Relaxed structures from a DFT study of interstitial Mo in GaN (P63mc)

They can include metastable forms and reference structures, such as a clean host or a free molecule. Learned potentials proposed many of the starting structures, and made any amorphous part.

A periodic cell (Ga36MoN36, charge +4), relaxed in DD-RSH-CAM:
73
Lattice="9.5516 0 0 4.7758 8.2719 0 0 0 10.3689" pbc="T T T"
Ga 3.198 1.817 0.028
Ga 6.365 1.817 0.028
Ga 4.781 4.542 0.01
Mo 9.557 0.514 1.009
N 7.954 4.601 1.947
N 11.154 4.598 1.947
N 6.276 7.439 1.897
N 9.554 7.366 1.941
N 12.837 7.437 1.889
N 3.207 1.852 1.975
N 6.35 1.853 1.974
N 4.779 4.591 1.953
N 9.559 1.835 2.13
Ga 4.779 0.927 2.612
Ga 3.202 3.686 2.613
Ga 6.356 3.687 2.613
Ga 7.98 6.437 2.573
Ga 11.126 6.434 2.575
Ga 9.553 3.806 2.663
Ga 4.78 6.362 2.662
Ga 1.842 0.898 2.822
Ga 7.715 0.897 2.822
N 3.201 3.671 4.548
N 6.363 3.671 4.549
N 7.952 6.457 4.503
N 11.165 6.457 4.504
N 4.783 0.927 4.553
N 9.557 3.688 4.584
N 4.782 6.428 4.575
N 1.607 0.922 4.68
N 7.957 0.922 4.678
Ga 7.928 4.615 5.149
Ga 11.186 4.614 5.149
Ga 3.233 1.867 5.243
Ga 6.33 1.867 5.244
Ga 9.557 1.866 5.233
Ga 4.781 4.581 5.211
Ga 6.372 7.315 5.219
Ga 12.744 7.315 5.22
Ga 9.558 7.363 5.164
N 7.915 4.606 7.082
N 11.19 4.604 7.081
N 9.553 7.346 7.113
N 3.202 1.827 7.18
N 6.351 1.829 7.181
N 4.777 4.568 7.16
N 6.369 7.306 7.163
N 12.738 7.306 7.164
N 9.552 1.847 7.299
Ga 9.552 3.849 7.619
Ga 1.672 0.844 7.694
Ga 7.883 0.846 7.696
Ga 7.988 6.41 7.732
Ga 11.12 6.409 7.732
Ga 4.778 0.893 7.803
Ga 3.188 3.668 7.792
Ga 6.366 3.669 7.793
Ga 4.778 6.388 7.773
Ga 9.558 1.984 9.42
N 9.556 3.796 9.6
N 3.178 3.64 9.747
N 6.387 3.641 9.747
N 8.037 6.362 9.687
N 11.082 6.363 9.688
N 1.557 0.849 9.796
N 8.008 0.849 9.795
N 4.782 0.897 9.754
N 4.784 6.419 9.756
Ga 6.494 7.185 10.235
Ga 12.624 7.186 10.234
Ga 7.968 4.549 10.365
Ga 11.147 4.549 10.362
Ga 9.559 7.342 10.363

A periodic cell (Ga36MoN36, charge +3, net moment 3 μB), relaxed in DD-RSH-CAM:
73
Lattice="9.5516 0 0 4.7758 8.2719 0 0 0 10.3689" pbc="T T T"
Ga 3.196 1.844 0.042
Ga 6.367 1.843 0.041
Ga 4.781 4.573 0.024
Ga 7.971 4.551 0.018
Ga 11.142 4.551 0.017
Ga 9.557 7.357 0.007
Mo 9.553 0.218 0.856
N 6.335 7.41 1.927
N 9.554 7.363 1.947
N 12.777 7.41 1.92
N 3.195 1.847 1.985
N 6.364 1.848 1.984
N 4.779 4.591 1.962
N 7.962 4.596 1.958
N 11.147 4.596 1.956
N 9.56 1.776 2.16
Ga 4.78 0.927 2.613
Ga 3.194 3.682 2.611
Ga 6.364 3.682 2.612
Ga 9.555 3.67 2.603
Ga 7.98 6.435 2.592
Ga 11.129 6.434 2.59
Ga 4.78 6.359 2.669
Ga 1.696 0.988 2.786
Ga 7.865 0.99 2.786
N 7.959 6.448 4.525
N 11.158 6.448 4.523
N 4.784 0.929 4.555
N 3.204 3.676 4.552
N 6.361 3.676 4.553
N 9.558 3.674 4.571
N 4.783 6.434 4.58
N 1.615 0.923 4.69
N 7.952 0.923 4.688
Ga 7.946 4.603 5.139
Ga 11.17 4.602 5.138
Ga 3.229 1.861 5.231
Ga 6.336 1.862 5.231
Ga 9.558 1.857 5.231
Ga 4.782 4.588 5.215
Ga 6.381 7.329 5.209
Ga 12.735 7.329 5.208
Ga 9.558 7.366 5.16
N 7.922 4.601 7.081
N 11.182 4.6 7.08
N 9.553 7.36 7.111
N 3.207 1.842 7.175
N 6.347 1.843 7.176
N 4.777 4.59 7.172
N 6.374 7.314 7.164
N 12.733 7.313 7.163
N 9.553 1.847 7.314
Ga 9.552 3.827 7.629
Ga 1.674 0.86 7.703
Ga 7.882 0.86 7.702
Ga 7.994 6.41 7.712
Ga 11.113 6.409 7.711
Ga 4.778 0.908 7.805
Ga 3.188 3.678 7.792
Ga 6.367 3.678 7.792
Ga 4.778 6.416 7.778
Ga 9.556 1.992 9.497
N 9.555 3.8 9.613
N 3.184 3.671 9.748
N 6.38 3.671 9.749
N 8.069 6.352 9.668
N 11.045 6.352 9.667
N 1.59 0.874 9.76
N 4.782 0.913 9.76
N 7.973 0.871 9.757
N 4.781 6.477 9.786
Ga 6.564 7.187 10.233
Ga 12.55 7.184 10.227

A periodic cell (Ga36MoN36, charge +2, net moment 2 μB), relaxed in DD-RSH-CAM:
73
Lattice="9.5516 0 0 4.7758 8.2719 0 0 0 10.3689" pbc="T T T"
Ga 3.207 1.84 0.032
Ga 6.356 1.839 0.031
Ga 4.781 4.601 0.021
Ga 7.966 4.556 0.017
Ga 11.147 4.555 0.015
Ga 9.556 7.352 0.004
Mo 9.554 0.235 0.829
N 6.368 7.387 1.945
N 9.554 7.357 1.947
N 12.741 7.391 1.934
N 3.199 1.85 1.98
N 6.36 1.851 1.979
N 4.778 4.6 1.961
N 7.966 4.59 1.958
N 11.143 4.59 1.956
N 9.56 1.776 2.198
Ga 4.78 0.923 2.606
Ga 3.195 3.684 2.606
Ga 6.362 3.685 2.606
Ga 9.556 3.658 2.611
Ga 4.779 6.39 2.641
Ga 7.978 6.432 2.594
Ga 11.132 6.433 2.591
Ga 1.694 0.967 2.764
Ga 7.868 0.97 2.761
N 3.205 3.679 4.55
N 7.965 6.44 4.532
N 11.153 6.441 4.529
N 4.784 0.925 4.55
N 6.361 3.679 4.551
N 9.559 3.674 4.575
N 4.782 6.44 4.568
N 1.624 0.918 4.674
N 7.943 0.919 4.671
Ga 7.951 4.598 5.149
Ga 11.166 4.598 5.148
Ga 9.559 1.844 5.219
Ga 3.227 1.859 5.225
Ga 6.34 1.859 5.224
Ga 4.782 4.599 5.209
Ga 6.382 7.33 5.206
Ga 12.734 7.331 5.205
Ga 9.558 7.363 5.164
N 7.93 4.593 7.091
N 11.175 4.592 7.089
N 9.552 7.358 7.114
N 3.211 1.846 7.165
N 6.344 1.847 7.165
N 4.777 4.602 7.169
N 6.376 7.319 7.158
N 12.729 7.319 7.157
N 9.553 1.836 7.264
Ga 9.553 3.775 7.641
Ga 1.661 0.877 7.716
Ga 7.894 0.877 7.717
Ga 7.99 6.408 7.717
Ga 11.116 6.407 7.716
Ga 4.778 0.91 7.8
Ga 3.191 3.679 7.789
Ga 6.364 3.679 7.789
Ga 4.777 6.432 7.789
N 9.556 3.793 9.614
N 1.665 0.865 9.714
N 7.898 0.861 9.713
Ga 9.559 1.985 9.683
N 3.192 3.677 9.746
N 6.372 3.677 9.748
N 8.066 6.345 9.67
N 11.046 6.345 9.668
N 4.782 0.908 9.754
N 4.779 6.499 9.789
Ga 12.528 7.223 10.249
Ga 6.583 7.225 10.256

A periodic cell (Ga36MoN36, charge +1, net moment 1 μB), relaxed in DD-RSH-CAM:
73
Lattice="9.5516 0 0 4.7758 8.2719 0 0 0 10.3689" pbc="T T T"
Ga 3.204 1.847 0.018
Ga 6.361 1.842 0.016
Ga 4.778 4.584 0.015
Ga 7.949 4.588 0.015
Ga 11.161 4.589 0.011
Ga 9.555 7.367 0.012
Mo 4.79 8.269 0.806
N 3.204 1.846 1.965
N 6.359 1.845 1.963
N 9.561 1.866 2.02
N 4.78 4.579 1.963
N 7.964 4.595 1.956
N 11.147 4.593 1.953
N 6.396 7.343 2.035
N 12.71 7.335 2.004
N 9.554 7.351 1.954
Ga 4.781 0.92 2.603
Ga 3.19 3.676 2.602
Ga 6.37 3.675 2.603
Ga 9.557 3.689 2.613
Ga 7.973 6.429 2.612
Ga 11.135 6.426 2.608
Ga 1.663 0.955 2.673
Ga 7.904 0.952 2.662
Ga 4.781 6.364 2.666
N 4.785 0.928 4.549
N 3.197 3.676 4.549
N 6.37 3.675 4.55
N 1.609 0.929 4.604
N 7.961 0.925 4.592
N 9.559 3.681 4.556
N 4.782 6.428 4.597
N 7.969 6.434 4.557
N 11.148 6.434 4.552
Ga 3.204 1.848 5.209
Ga 6.365 1.846 5.207
Ga 9.558 1.845 5.195
Ga 4.782 4.585 5.207
Ga 7.958 4.593 5.167
Ga 11.158 4.593 5.168
Ga 6.378 7.353 5.195
Ga 9.558 7.364 5.166
Ga 12.736 7.352 5.193
N 7.948 4.584 7.111
N 11.156 4.584 7.112
N 9.552 7.364 7.11
N 3.194 1.841 7.156
N 6.363 1.839 7.155
N 9.551 1.84 7.161
N 4.777 4.584 7.155
N 6.373 7.347 7.163
N 12.728 7.347 7.156
Ga 9.552 3.702 7.703
Ga 7.988 6.415 7.699
Ga 11.118 6.416 7.704
Ga 1.604 0.925 7.763
Ga 4.778 0.917 7.784
Ga 7.952 0.92 7.767
Ga 3.186 3.674 7.785
Ga 6.368 3.673 7.784
Ga 4.773 6.42 7.761
N 1.631 0.942 9.732
N 4.782 0.915 9.74
N 7.936 0.928 9.733
N 3.186 3.679 9.74
N 6.374 3.677 9.741
N 9.553 3.8 9.66
N 4.77 6.401 9.725
N 8.071 6.369 9.658
N 11.039 6.371 9.659
Ga 9.561 2.071 10.215
Ga 6.572 7.244 10.184
Ga 12.536 7.237 10.214

A periodic cell (Ga36MoN36, net moment 2 μB), relaxed in DD-RSH-CAM:
73
Lattice="9.5516 0 0 4.7758 8.2719 0 0 0 10.3689" pbc="T T T"
Ga 6.391 1.814 0.011
Ga 9.574 1.852 0.024
Ga 11.149 4.607 0.009
Ga 9.553 7.348 0.024
Ga 12.815 7.332 0.049
N 5.929 7.842 1.402
Mo 6.303 6.036 1.547
N 3.185 1.84 1.942
N 4.788 4.481 1.888
N 7.913 4.533 1.916
N 6.364 1.791 1.958
N 9.502 1.942 1.972
N 11.141 4.606 1.965
N 9.6 7.359 1.987
N 12.679 7.353 2.014
Ga 1.551 0.991 2.538
Ga 4.774 0.918 2.589
Ga 7.966 0.933 2.591
Ga 6.368 3.57 2.646
Ga 3.18 3.671 2.572
Ga 9.526 3.727 2.591
Ga 11.136 6.433 2.623
Ga 4.545 6.508 2.945
Ga 8.143 6.515 2.883
N 1.591 0.899 4.512
N 4.792 0.916 4.544
N 3.183 3.678 4.528
N 9.56 3.691 4.546
N 7.956 0.918 4.551
N 6.375 3.667 4.579
N 11.152 6.437 4.577
N 4.701 6.438 4.81
N 8.045 6.43 4.772
Ga 3.196 1.833 5.137
Ga 9.546 1.844 5.146
Ga 6.374 1.828 5.207
Ga 4.768 4.547 5.226
Ga 7.978 4.561 5.233
Ga 11.149 4.601 5.197
Ga 6.381 7.347 5.204
Ga 9.621 7.386 5.278
Ga 12.668 7.399 5.296
N 3.221 1.849 7.075
N 6.38 1.814 7.148
N 9.526 1.856 7.087
N 4.779 4.55 7.15
N 11.147 4.606 7.146
N 7.963 4.57 7.161
N 6.374 7.37 7.166
N 9.598 7.371 7.193
N 12.705 7.372 7.206
Ga 1.598 0.998 7.645
Ga 4.752 6.405 7.702
Ga 8 6.424 7.718
Ga 4.783 0.929 7.802
Ga 7.975 0.927 7.819
Ga 6.377 3.645 7.767
Ga 3.173 3.663 7.765
Ga 9.565 3.671 7.781
Ga 11.153 6.431 7.854
N 1.613 1.109 9.545
N 4.775 6.393 9.631
N 6.389 3.62 9.692
N 3.169 3.679 9.705
N 9.57 3.691 9.721
N 8.002 6.453 9.657
N 4.785 0.92 9.752
N 7.997 0.904 9.768
N 11.173 6.449 9.793
Ga 6.363 7.535 9.923
Ga 4.777 4.53 10.275
Ga 7.97 4.578 10.303
Ga 3.196 1.857 10.354

A periodic cell (Ga36MoN36), relaxed in DD-RSH-CAM:
73
Lattice="9.5516 0 0 4.7758 8.2719 0 0 0 10.3689" pbc="T T T"
Ga 3.195 1.842 0.037
Ga 6.366 1.84 0.037
Ga 4.778 4.589 0.036
Ga 7.957 4.592 0.013
Ga 11.152 4.592 0.011
Ga 9.555 7.358 0.009
Mo 9.547 0.001 0.94
N 9.577 2.031 1.893
N 12.581 7.249 1.889
N 6.533 7.264 1.902
N 3.202 1.843 1.98
N 6.369 1.84 1.98
N 4.782 4.585 1.979
N 7.968 4.598 1.961
N 11.143 4.598 1.956
N 9.555 7.347 1.954
Ga 1.601 0.924 2.613
Ga 4.783 0.913 2.599
Ga 7.97 0.915 2.609
Ga 3.185 3.679 2.598
Ga 6.377 3.677 2.6
Ga 9.558 3.726 2.623
Ga 4.779 6.434 2.609
Ga 8.006 6.411 2.622
Ga 11.107 6.41 2.617
N 1.601 0.923 4.562
N 4.784 0.925 4.553
N 7.967 0.922 4.558
N 3.195 3.677 4.553
N 6.372 3.677 4.554
N 9.558 3.686 4.57
N 4.783 6.435 4.559
N 7.973 6.433 4.569
N 11.145 6.433 4.565
Ga 3.194 1.842 5.193
Ga 6.373 1.841 5.192
Ga 9.559 1.838 5.186
Ga 4.782 4.595 5.193
Ga 7.956 4.592 5.176
Ga 11.161 4.592 5.175
Ga 6.373 7.356 5.185
Ga 9.558 7.366 5.176
Ga 12.743 7.355 5.183
N 7.944 4.584 7.112
N 11.159 4.582 7.11
N 9.55 7.368 7.111
N 3.182 1.834 7.154
N 6.371 1.834 7.154
N 9.552 1.833 7.156
N 4.776 4.595 7.154
N 6.366 7.351 7.155
N 12.736 7.35 7.153
Ga 9.552 3.701 7.705
Ga 7.982 6.418 7.706
Ga 11.12 6.417 7.703
Ga 1.595 0.917 7.804
Ga 4.777 0.92 7.789
Ga 7.958 0.917 7.801
Ga 3.187 3.672 7.789
Ga 6.365 3.672 7.79
Ga 4.776 6.429 7.8
N 9.553 3.804 9.634
N 8.069 6.37 9.637
N 11.036 6.369 9.632
N 4.781 0.918 9.744
N 3.186 3.676 9.744
N 6.372 3.676 9.746
N 1.611 0.928 9.78
N 7.946 0.928 9.773
N 4.778 6.414 9.773
Ga 9.561 2.088 10.272
Ga 6.587 7.231 10.276
Ga 12.524 7.227 10.261

A periodic cell (Ga36MoN36, charge +6), relaxed in DD-RSH-CAM:
73
Lattice="9.5516 0 0 4.7758 8.2719 0 0 0 10.3689" pbc="T T T"
Ga 7.97 4.582 0.01
Ga 11.164 4.576 0.03
Ga 9.562 7.35 0.028
Ga 7.875 1.023 1.733
Ga 4.856 6.278 1.804
N 3.275 1.868 1.905
N 6.282 1.889 1.852
N 4.794 4.467 1.86
N 9.588 1.776 2.001
N 7.972 4.574 1.96
N 11.168 4.598 1.978
N 9.593 7.34 1.976
N 6.381 7.37 1.974
N 12.887 7.423 2.156
Ga 1.754 0.977 2.361
Ga 4.81 0.894 2.573
Ga 3.194 3.682 2.574
Ga 6.397 3.667 2.58
Ga 9.563 3.681 2.597
Ga 8 6.402 2.592
Ga 11.153 6.415 2.637
Mo 14.08 8.15 3.747
N 1.407 0.801 4.431
N 4.782 0.886 4.523
N 3.172 3.674 4.523
N 6.373 3.666 4.53
N 9.544 3.673 4.54
N 7.964 6.406 4.536
N 8.027 0.768 4.617
N 11.111 6.398 4.577
N 4.682 6.568 4.599
Ga 3.263 1.869 5.169
Ga 6.29 1.865 5.207
Ga 4.772 4.504 5.195
Ga 7.962 4.583 5.199
Ga 11.127 4.569 5.201
Ga 9.534 7.328 5.2
Ga 9.629 2.017 5.375
Ga 6.558 7.305 5.356
Ga 12.483 7.176 5.542
N 3.164 1.811 7.074
N 6.376 1.811 7.128
N 4.769 4.597 7.118
N 7.974 4.584 7.127
N 11.134 4.582 7.133
N 9.552 7.324 7.131
N 9.551 1.827 7.233
N 6.374 7.331 7.219
N 12.728 7.333 7.371
Ga 4.758 0.88 7.736
Ga 3.159 3.657 7.737
Ga 6.391 3.677 7.72
Ga 1.622 0.915 7.799
Ga 7.941 0.953 7.838
Ga 9.551 3.709 7.822
Ga 4.815 6.377 7.836
Ga 8.002 6.391 7.814
Ga 11.06 6.368 7.857
N 6.405 3.686 9.648
N 1.635 0.92 9.733
N 4.761 0.882 9.67
N 3.166 3.657 9.673
N 8.004 6.41 9.749
N 9.571 3.692 9.758
N 11.133 6.407 9.784
N 7.964 0.942 9.898
N 4.819 6.399 9.876
Ga 12.72 7.313 10.126
Ga 6.239 1.903 10.243
Ga 3.232 1.848 10.309
Ga 9.658 1.885 10.289
Ga 4.782 4.445 10.25
Ga 6.478 7.38 10.291

A periodic cell (Ga36MoN36, charge +4, net moment 2 μB), relaxed in DD-RSH-CAM:
73
Lattice="9.5516 0 0 4.7758 8.2719 0 0 0 10.3689" pbc="T T T"
Ga 3.179 1.825 0.048
Ga 6.348 1.843 0.031
Ga 4.768 4.55 0.016
Ga 7.966 4.552 0.008
Ga 11.139 4.55 0.004
Ga 9.556 7.352 0.002
Mo 9.542 0.34 0.943
N 6.329 7.433 1.934
N 9.569 7.367 1.944
N 12.851 7.44 1.863
N 3.21 1.848 1.985
N 6.366 1.854 1.977
N 4.781 4.592 1.955
N 7.961 4.602 1.952
N 11.153 4.59 1.95
N 9.623 1.779 2.136
Ga 4.787 0.927 2.617
Ga 3.203 3.682 2.615
Ga 6.364 3.689 2.613
Ga 9.551 3.725 2.626
Ga 7.997 6.437 2.595
Ga 11.128 6.424 2.576
Ga 4.81 6.349 2.674
Ga 1.774 0.962 2.831
Ga 7.798 0.968 2.806
N 6.365 3.676 4.549
N 7.966 6.451 4.521
N 11.173 6.455 4.503
N 4.787 0.929 4.556
N 3.206 3.67 4.552
N 9.56 3.677 4.571
N 4.79 6.43 4.578
N 1.618 0.921 4.71
N 7.966 0.926 4.678
Ga 7.941 4.609 5.143
Ga 11.182 4.607 5.136
Ga 3.237 1.863 5.248
Ga 6.333 1.869 5.234
Ga 9.567 1.865 5.237
Ga 4.783 4.581 5.215
Ga 6.387 7.319 5.218
Ga 12.747 7.32 5.211
Ga 9.565 7.366 5.162
N 7.914 4.607 7.08
N 11.186 4.604 7.073
N 9.551 7.354 7.111
N 3.194 1.831 7.192
N 6.34 1.839 7.174
N 4.772 4.575 7.166
N 6.37 7.306 7.168
N 12.736 7.309 7.163
N 9.545 1.85 7.316
Ga 9.55 3.856 7.62
Ga 1.662 0.844 7.694
Ga 7.867 0.853 7.681
Ga 7.99 6.412 7.725
Ga 11.111 6.408 7.713
Ga 4.771 0.9 7.807
Ga 3.183 3.672 7.793
Ga 6.363 3.676 7.792
Ga 4.781 6.397 7.769
Ga 9.52 2 9.413
N 9.55 3.804 9.606
N 3.167 3.644 9.748
N 6.375 3.665 9.747
N 8.049 6.362 9.681
N 11.059 6.36 9.673
N 1.495 0.841 9.82
N 4.764 0.907 9.76
N 7.974 0.882 9.778
N 4.778 6.443 9.768
Ga 12.591 7.197 10.166
Ga 6.519 7.15 10.266

A periodic cell (Ga36MoN36), relaxed in DD-RSH-CAM:
73
Lattice="9.5516 0 0 4.7758 8.2719 0 0 0 10.3689" pbc="T T T"
Ga 6.375 1.844 0.022
Ga 9.56 1.855 0.008
Ga 11.145 4.609 0.008
Ga 12.768 7.349 0.026
Ga 9.54 7.355 0.02
N 6.187 7.83 1.515
Mo 6.349 6.059 1.606
N 3.204 1.863 1.947
N 4.803 4.447 1.905
N 7.912 4.487 1.919
N 6.368 1.783 1.962
N 9.508 1.913 1.959
N 11.14 4.599 1.964
N 9.62 7.366 1.98
N 12.672 7.359 1.988
Ga 4.778 0.921 2.593
Ga 7.962 0.923 2.594
Ga 1.573 1.066 2.566
Ga 3.189 3.674 2.582
Ga 9.526 3.705 2.59
Ga 11.142 6.433 2.615
Ga 6.371 3.556 2.667
Ga 4.519 6.44 2.875
Ga 8.181 6.491 2.857
N 1.592 0.904 4.515
N 4.789 0.922 4.549
N 3.18 3.674 4.537
N 9.559 3.682 4.543
N 7.953 0.921 4.552
N 6.371 3.663 4.593
N 11.149 6.434 4.566
N 4.691 6.427 4.763
N 8.051 6.43 4.755
Ga 3.194 1.832 5.155
Ga 6.371 1.83 5.218
Ga 9.544 1.839 5.157
Ga 4.765 4.552 5.226
Ga 7.975 4.562 5.225
Ga 11.146 4.6 5.193
Ga 6.371 7.333 5.162
Ga 9.62 7.39 5.269
Ga 12.672 7.393 5.275
N 3.206 1.847 7.095
N 9.526 1.852 7.097
N 11.142 4.608 7.142
N 6.364 7.364 7.137
N 6.369 1.831 7.16
N 4.77 4.561 7.153
N 7.96 4.568 7.153
N 9.593 7.382 7.182
N 12.692 7.382 7.187
Ga 1.589 0.976 7.666
Ga 4.738 6.421 7.693
Ga 7.996 6.427 7.692
Ga 4.776 0.933 7.807
Ga 7.961 0.932 7.814
Ga 3.167 3.668 7.769
Ga 6.368 3.665 7.78
Ga 9.561 3.672 7.772
Ga 11.143 6.436 7.841
N 1.596 1.058 9.581
N 4.728 6.427 9.62
N 8.019 6.443 9.622
N 3.164 3.679 9.711
N 6.376 3.671 9.718
N 9.572 3.686 9.715
N 4.778 0.931 9.755
N 7.973 0.926 9.762
N 11.151 6.447 9.779
Ga 6.371 7.473 9.954
Ga 4.748 4.574 10.289
Ga 7.992 4.592 10.3
Ga 3.185 1.851 10.362
